Relaxed structures: Ca2Ni4PAs3

In Ca2Ni4PAs3, one P atom in 4 was replaced by S or Se. All runs used one cell of 40 atoms, in which the atoms and the lattice relaxed.

Ca2Ni4PAs3 (P-4m2), relaxed in r2SCAN (our DFT code):
{"group": "P-4m2", "cell": {"a": 4.077, "c": 9.467}, "sites": [["As", "1c", 0.5, 0.5, 0.5], ["As", "2g", 0, 0.5, 0.8663], ["Ca", "2g", 0, 0.5, 0.2529], ["Ni", "1a", 0, 0, 0], ["Ni", "1b", 0.5, 0.5, 0], ["Ni", "2g", 0, 0.5, 0.6151], ["P", "1d", 0, 0, 0.5]]}

Ca2Ni4PAs3 (P-4m2), relaxed in PBEsol (our DFT code):
{"group": "P-4m2", "cell": {"a": 4.04, "c": 9.439}, "sites": [["As", "1c", 0.5, 0.5, 0.5], ["As", "2g", 0, 0.5, 0.866], ["Ca", "2g", 0, 0.5, 0.2526], ["Ni", "1a", 0, 0, 0], ["Ni", "1b", 0.5, 0.5, 0], ["Ni", "2g", 0, 0.5, 0.6174], ["P", "1d", 0, 0, 0.5]]}

Ca2Ni4PAs3 (P-4m2), relaxed in SG4 (VASP):
{"group": "P-4m2", "cell": {"a": 4.038, "c": 9.458}, "sites": [["As", "1c", 0.5, 0.5, 0.5], ["As", "2g", 0, 0.5, 0.8658], ["Ca", "2g", 0, 0.5, 0.2528], ["Ni", "1a", 0, 0, 0], ["Ni", "1b", 0.5, 0.5, 0], ["Ni", "2g", 0, 0.5, 0.6176], ["P", "1d", 0, 0, 0.5]]}

Ca2Ni4PAs3 (P-4m2), relaxed in HSE06 (our DFT code):
{"group": "P-4m2", "cell": {"a": 4.079, "c": 9.425}, "sites": [["As", "1c", 0.5, 0.5, 0.5], ["As", "2g", 0, 0.5, 0.8692], ["Ca", "2g", 0, 0.5, 0.2513], ["Ni", "1a", 0, 0, 0], ["Ni", "1b", 0.5, 0.5, 0], ["Ni", "2g", 0, 0.5, 0.6143], ["P", "1d", 0, 0, 0.5]]}

S substituting for P in Ca2Ni4PAs3 (P-4m2), 1 in 4, relaxed in r2SCAN (our DFT code):
{"group": "I-4m2", "cell": {"a": 8.195, "c": 18.82}, "sites": [["As", "8g", 0.2467, 0.2467, 0.5], ["As", "8i", 0, 0.2491, 0.6843], ["As", "8i", 0, 0.2505, 0.1823], ["Ca", "8i", 0, 0.2499, 0.8771], ["Ca", "8i", 0, 0.2503, 0.3759], ["Ni", "2c", 0, 0.5, 0.25], ["Ni", "2d", 0, 0.5, 0.75], ["Ni", "4e", 0, 0, 0.2483], ["Ni", "8h", 0.2488, 0.2512, 0.25], ["Ni", "8i", 0, 0.2472, 0.5584], ["Ni", "8i", 0, 0.2573, 0.0558], ["P", "2b", 0, 0, 0.5], ["P", "4f", 0, 0.5, 0.5022], ["S", "2a", 0, 0, 0]]}

S substituting for P in Ca2Ni4PAs3 (P-4m2), 1 in 4, relaxed in PBEsol (our DFT code):
{"group": "I-4m2", "cell": {"a": 8.114, "c": 18.778}, "sites": [["As", "8g", 0.2471, 0.2471, 0.5], ["As", "8i", 0, 0.2492, 0.6841], ["As", "8i", 0, 0.2505, 0.1822], ["Ca", "8i", 0, 0.2501, 0.8768], ["Ca", "8i", 0, 0.2504, 0.3759], ["Ni", "2c", 0, 0.5, 0.25], ["Ni", "2d", 0, 0.5, 0.75], ["Ni", "4e", 0, 0, 0.2485], ["Ni", "8h", 0.2487, 0.2513, 0.25], ["Ni", "8i", 0, 0.2477, 0.5594], ["Ni", "8i", 0, 0.2552, 0.0571], ["P", "2b", 0, 0, 0.5], ["P", "4f", 0, 0.5, 0.5019], ["S", "2a", 0, 0, 0]]}

S substituting for P in Ca2Ni4PAs3 (P-4m2), 1 in 4, relaxed in SG4 (VASP):
{"group": "I-4m2", "cell": {"a": 8.11, "c": 18.813}, "sites": [["As", "8g", 0.2471, 0.2471, 0.5], ["As", "8i", 0, 0.2492, 0.684], ["As", "8i", 0, 0.2505, 0.1821], ["Ca", "8i", 0, 0.2501, 0.8769], ["Ca", "8i", 0, 0.2504, 0.376], ["Ni", "2c", 0, 0.5, 0.25], ["Ni", "2d", 0, 0.5, 0.75], ["Ni", "4e", 0, 0, 0.2485], ["Ni", "8h", 0.2487, 0.2513, 0.25], ["Ni", "8i", 0, 0.2478, 0.5596], ["Ni", "8i", 0, 0.255, 0.0572], ["P", "2b", 0, 0, 0.5], ["P", "4f", 0, 0.5, 0.5018], ["S", "2a", 0, 0, 0]]}

S substituting for P in Ca2Ni4PAs3 (P-4m2), 1 in 4, relaxed in HSE06 (our DFT code):
{"group": "I-4m2", "cell": {"a": 8.202, "c": 18.724}, "sites": [["As", "8g", 0.2467, 0.2467, 0.5], ["As", "8i", 0, 0.2489, 0.6859], ["As", "8i", 0, 0.2505, 0.1838], ["Ca", "8i", 0, 0.2497, 0.8764], ["Ca", "8i", 0, 0.2503, 0.3749], ["Ni", "2c", 0, 0.5, 0.25], ["Ni", "2d", 0, 0.5, 0.75], ["Ni", "4e", 0, 0, 0.2481], ["Ni", "8h", 0.2491, 0.2509, 0.25], ["Ni", "8i", 0, 0.2464, 0.5581], ["Ni", "8i", 0, 0.2586, 0.0554], ["P", "2b", 0, 0, 0.5], ["P", "4f", 0, 0.5, 0.5025], ["S", "2a", 0, 0, 0]]}

Se substituting for P in Ca2Ni4PAs3 (P-4m2), 1 in 4, relaxed in r2SCAN (our DFT code):
{"group": "I-4m2", "cell": {"a": 8.218, "c": 18.858}, "sites": [["As", "8g", 0.2464, 0.2464, 0.5], ["As", "8i", 0, 0.2488, 0.6846], ["As", "8i", 0, 0.2511, 0.1828], ["Ca", "8i", 0, 0.2489, 0.3756], ["Ca", "8i", 0, 0.2524, 0.8757], ["Ni", "2c", 0, 0.5, 0.25], ["Ni", "2d", 0, 0.5, 0.75], ["Ni", "4e", 0, 0, 0.2479], ["Ni", "8h", 0.2486, 0.2514, 0.25], ["Ni", "8i", 0, 0.2476, 0.5586], ["Ni", "8i", 0, 0.2649, 0.0572], ["P", "2b", 0, 0, 0.5], ["P", "4f", 0, 0.5, 0.5031], ["Se", "2a", 0, 0, 0]]}

Se substituting for P in Ca2Ni4PAs3 (P-4m2), 1 in 4, relaxed in PBEsol (our DFT code):
{"group": "I-4m2", "cell": {"a": 8.139, "c": 18.811}, "sites": [["As", "8g", 0.2466, 0.2466, 0.5], ["As", "8i", 0, 0.2489, 0.6845], ["As", "8i", 0, 0.2511, 0.1827], ["Ca", "8i", 0, 0.249, 0.3755], ["Ca", "8i", 0, 0.2524, 0.8755], ["Ni", "2c", 0, 0.5, 0.25], ["Ni", "2d", 0, 0.5, 0.75], ["Ni", "4e", 0, 0, 0.248], ["Ni", "8h", 0.2485, 0.2515, 0.25], ["Ni", "8i", 0, 0.2479, 0.5597], ["Ni", "8i", 0, 0.2635, 0.0584], ["P", "2b", 0, 0, 0.5], ["P", "4f", 0, 0.5, 0.503], ["Se", "2a", 0, 0, 0]]}

Se substituting for P in Ca2Ni4PAs3 (P-4m2), 1 in 4, relaxed in SG4 (VASP):
{"group": "I-4m2", "cell": {"a": 8.134, "c": 18.848}, "sites": [["As", "8g", 0.2467, 0.2467, 0.5], ["As", "8i", 0, 0.2489, 0.6844], ["As", "8i", 0, 0.2511, 0.1827], ["Ca", "8i", 0, 0.249, 0.3756], ["Ca", "8i", 0, 0.2523, 0.8756], ["Ni", "2c", 0, 0.5, 0.25], ["Ni", "2d", 0, 0.5, 0.75], ["Ni", "4e", 0, 0, 0.2481], ["Ni", "8h", 0.2486, 0.2514, 0.25], ["Ni", "8i", 0, 0.248, 0.5599], ["Ni", "8i", 0, 0.2633, 0.0586], ["P", "2b", 0, 0, 0.5], ["P", "4f", 0, 0.5, 0.5029], ["Se", "2a", 0, 0, 0]]}

Se substituting for P in Ca2Ni4PAs3 (P-4m2), 1 in 4, relaxed in HSE06 (our DFT code):
{"group": "I-4m2", "cell": {"a": 8.231, "c": 18.735}, "sites": [["As", "8g", 0.2468, 0.2468, 0.5], ["As", "8i", 0, 0.2487, 0.6864], ["As", "8i", 0, 0.2508, 0.1847], ["Ca", "8i", 0, 0.2484, 0.3747], ["Ca", "8i", 0, 0.2524, 0.8749], ["Ni", "2c", 0, 0.5, 0.25], ["Ni", "2d", 0, 0.5, 0.75], ["Ni", "4e", 0, 0, 0.2478], ["Ni", "8h", 0.2487, 0.2513, 0.25], ["Ni", "8i", 0, 0.2473, 0.5581], ["Ni", "8i", 0, 0.2662, 0.0572], ["P", "2b", 0, 0, 0.5], ["P", "4f", 0, 0.5, 0.5033], ["Se", "2a", 0, 0, 0]]}
